Relaxed structures: Ni5Cu3In4

In Ni5Cu3In4, every In atom was replaced by Al or Sn. Each began in the structure of Ni5Cu3In4, and the atoms and the lattice relaxed within its symmetry.

Ni5Cu3Al4 (P3m1), held on the lattice of Ni5Cu3In4, relaxed in PBEsol (VASP):
{"group": "P3m1", "cell": {"a": 4.24, "c": 10.569}, "sites": [["Al", "1a", 0, 0, 0.0991], ["Al", "1a", 0, 0, 0.5925], ["Al", "1c", "2/3", "1/3", 0.4043], ["Al", "1c", "2/3", "1/3", 0.9123], ["Cu", "1a", 0, 0, 0.3398], ["Cu", "1a", 0, 0, 0.8394], ["Cu", "1b", "1/3", "2/3", 0.75], ["Ni", "1b", "1/3", "2/3", 0.0055], ["Ni", "1b", "1/3", "2/3", 0.2509], ["Ni", "1b", "1/3", "2/3", 0.501], ["Ni", "1c", "2/3", "1/3", 0.1539], ["Ni", "1c", "2/3", "1/3", 0.6514]]}
